Mg6Y2Zr (P6/mmm)

The starting structure is a calculated one from the Alexandria database (agm005792462).

Our DFT code relaxed the cell in r2SCAN, with our DFT code's soft PAW datasets, plane waves to 500 eV, Gaussian smearing of 0.1 eV. That geometry also served for the hybrid HSE06 (our DFT code). A copy was also relaxed with PBEsol (our DFT code) and the machine-learned potential PET-OMat-S.

Computing times, on virtual CPUs of a shared AMD EPYC server
Method | k-points | One run
r2SCAN (our DFT code) | 5×5×11 | 88 s on 1 CPU
r2SCAN (VASP) | 5×5×11 | not given
PBEsol (our DFT code) | 5×5×11 | 20 s on 1 CPU
v2-sregTM (VASP) | 5×5×11 | not given
r2SCAN+rVV10 (VASP) | 5×5×11 | not given
HSE06 (our DFT code) | 5×5×10 | 2 min on 8 CPUs
HSE12s (our DFT code) | 5×5×10 | 2.2 min on 8 CPUs
PET-OMat-S | n/a | under 1 s on 1 CPU
One run is the wall time to compute the 9-atom cell from scratch, at fixed geometry with those k-points, plus any analysis of its bands, orbitals and charges, which differs between methods.

HSE06 tends to make a metal's bands too wide and its moments too large, so a GGA is often nearer to measurement. The density of states is a broadened average over interpolated bands, and can be 20% or more from the value at the Fermi level itself.

The crystal is hexagonal, P6/mmm (No. 191), with a = 8.891 Å, c = 3.257 Å. Its sites are Mg 6k (0, 0.3252, 1/2); Y 2c (1/3, 2/3, 0); Zr 1a (0, 0, 0).

At 0 K, PBEsol finds no imaginary vibration at the zone centre.

Property | r2SCAN | HSE06 | PBEsol | PET-OMat-S
Formation energy (eV/atom) | −0.011 | n/a | 0.000 | −0.005
Volume per atom (Å³) | 24.78 | n/a | 23.96 | 24.78
Bulk modulus (GPa) | n/a | n/a | 46 | 43
Density of states at E_F (states/eV per atom) | 0.88 | 0.73 | 0.89 | n/a
Shear modulus (GPa) | n/a | n/a | 28 | 27
Debye temperature from elasticity (K) | n/a | n/a | 339 | 337
Highest phonon at Γ (cm⁻¹) | n/a | n/a | 289 | 281

It has no band gap in r2SCAN, and the states at the Fermi level are mainly Y d and Zr d. It has none in HSE06 or HSE12s either.